Relaxed structures: Sr3Ga2P4

In Sr3Ga2P4, a fraction x of the Sr atoms was replaced by Ca. Every composition used one cell of 18 atoms with 6 of these sites, and the atoms and the lattice relaxed.

Sr3Ga2P4 (C2/c), relaxed in HSE06 (VASP):
{"group": "C2/c", "cell": {"a": 13.204, "b": 10.213, "c": 6.653, "beta": 90.37}, "sites": [["Ga", "8f", 0.2038, 0.1206, 0.9172], ["P", "8f", 0.1194, 0.3231, 0.0228], ["P", "8f", 0.1581, 0.0818, 0.5751], ["Sr", "4e", 0, 0.0999, 0.25], ["Sr", "8f", 0.1235, 0.3711, 0.539]]}

Sr3Ga2P4 (C2/c), relaxed in PBEsol (VASP):
{"group": "C2/c", "cell": {"a": 13.084, "b": 10.141, "c": 6.589, "beta": 90.12}, "sites": [["Ga", "8f", 0.2036, 0.1209, 0.9171], ["P", "8f", 0.1182, 0.3237, 0.024], ["P", "8f", 0.1576, 0.0833, 0.5733], ["Sr", "4e", 0, 0.0999, 0.25], ["Sr", "8f", 0.1231, 0.372, 0.5388]]}

Sr2CaGa2P4 (P1), relaxed in PBEsol (VASP):
18
Lattice="6.4521 -5.0425 0.0246 6.4252 5.008 0.0581 -0.0036 0.0219 6.5145" pbc="T T T"
P 7.978 -1.776 0.158
Sr 8.042 1.252 0.282
P 1.998 -0.853 0.434
Ga 10.293 -1.241 0.627
Sr 6.439 -4.046 1.669
Ga 2.584 -1.204 2.71
P 10.798 -0.877 2.93
P 4.932 -1.753 3.111
Sr 4.852 1.288 3.063
Ca 8.032 -1.32 3.537
P 7.907 1.744 3.514
P 1.952 0.86 3.767
Ga 10.23 1.217 3.88
Ca 6.417 4.007 4.945
Ga 2.632 1.244 5.988
P 10.932 0.813 6.089
Sr 4.887 -1.27 6.289
P 4.956 1.799 6.382

Sr3Ca3Ga4P8 (C2), relaxed in PBEsol (VASP):
{"group": "C2", "cell": {"a": 12.799, "b": 9.975, "c": 6.496, "beta": 90.66}, "sites": [["Ca", "2b", 0, 0.8987, 0.5], ["Ca", "4c", 0.1219, 0.3709, 0.713], ["Ga", "4c", 0.202, 0.88, 0.8378], ["Ga", "4c", 0.2053, 0.1229, 0.3373], ["P", "4c", 0.1143, 0.6752, 0.7214], ["P", "4c", 0.1161, 0.3263, 0.234], ["P", "4c", 0.1507, 0.0857, 0.676], ["P", "4c", 0.1611, 0.9139, 0.1901], ["Sr", "2a", 0, 0.0984, 0], ["Sr", "4c", 0.1227, 0.6266, 0.2157]]}

Sr3Ca3Ga4P8 (C2), relaxed in r2SCAN (VASP):
{"group": "C2", "cell": {"a": 12.905, "b": 10.05, "c": 6.576, "beta": 90.27}, "sites": [["Ca", "2b", 0, 0.8987, 0.5], ["Ca", "4c", 0.1226, 0.37, 0.7103], ["Ga", "4c", 0.2021, 0.8804, 0.8368], ["Ga", "4c", 0.2048, 0.1222, 0.3373], ["P", "4c", 0.116, 0.6759, 0.7224], ["P", "4c", 0.1174, 0.3256, 0.236], ["P", "4c", 0.1515, 0.0838, 0.6739], ["P", "4c", 0.1615, 0.9156, 0.1861], ["Sr", "2a", 0, 0.0997, 0], ["Sr", "4c", 0.1226, 0.6272, 0.215]]}

SrCa5Ga4P8 (C2), relaxed in PBEsol (VASP):
{"group": "C2", "cell": {"a": 12.662, "b": 9.81, "c": 6.435, "beta": 91.36}, "sites": [["Ca", "2a", 0, 0.1018, 0], ["Ca", "4c", 0.1193, 0.6259, 0.2211], ["Ca", "4c", 0.1224, 0.3736, 0.7235], ["Ga", "4c", 0.2025, 0.1205, 0.3439], ["Ga", "4c", 0.2074, 0.8779, 0.8405], ["P", "4c", 0.1108, 0.3268, 0.2312], ["P", "4c", 0.1158, 0.6703, 0.7329], ["P", "4c", 0.1558, 0.9107, 0.1832], ["P", "4c", 0.1599, 0.0917, 0.6963], ["Sr", "2b", 0, 0.9031, 0.5]]}

SrCa5Ga4P8 (C2), relaxed in r2SCAN (VASP):
{"group": "C2", "cell": {"a": 12.763, "b": 9.883, "c": 6.515, "beta": 90.93}, "sites": [["Ca", "2a", 0, 0.1022, 0], ["Ca", "4c", 0.1199, 0.6268, 0.2181], ["Ca", "4c", 0.1224, 0.3728, 0.7218], ["Ga", "4c", 0.2026, 0.1202, 0.343], ["Ga", "4c", 0.2069, 0.8786, 0.8403], ["P", "4c", 0.1125, 0.3263, 0.2322], ["P", "4c", 0.117, 0.6709, 0.7346], ["P", "4c", 0.1564, 0.9127, 0.1806], ["P", "4c", 0.1601, 0.0898, 0.6921], ["Sr", "2b", 0, 0.9015, 0.5]]}

Ca3Ga2P4 (C2/c), relaxed in HSE06 (VASP):
{"group": "C2/c", "cell": {"a": 12.641, "b": 9.864, "c": 6.453, "beta": 90.97}, "sites": [["Ca", "4e", 0, 0.1003, 0.25], ["Ca", "8f", 0.1215, 0.3726, 0.975], ["Ga", "8f", 0.2028, 0.1215, 0.5914], ["P", "8f", 0.114, 0.3279, 0.4785], ["P", "8f", 0.1541, 0.0878, 0.9382]]}

Ca3Ga2P4 (C2/c), relaxed in PBEsol (VASP):
{"group": "C2/c", "cell": {"a": 12.524, "b": 9.789, "c": 6.381, "beta": 91.38}, "sites": [["Ca", "4e", 0, 0.1001, 0.25], ["Ca", "8f", 0.1214, 0.3736, 0.976], ["Ga", "8f", 0.2028, 0.1217, 0.5917], ["P", "8f", 0.1127, 0.3285, 0.4774], ["P", "8f", 0.1535, 0.0896, 0.9405]]}
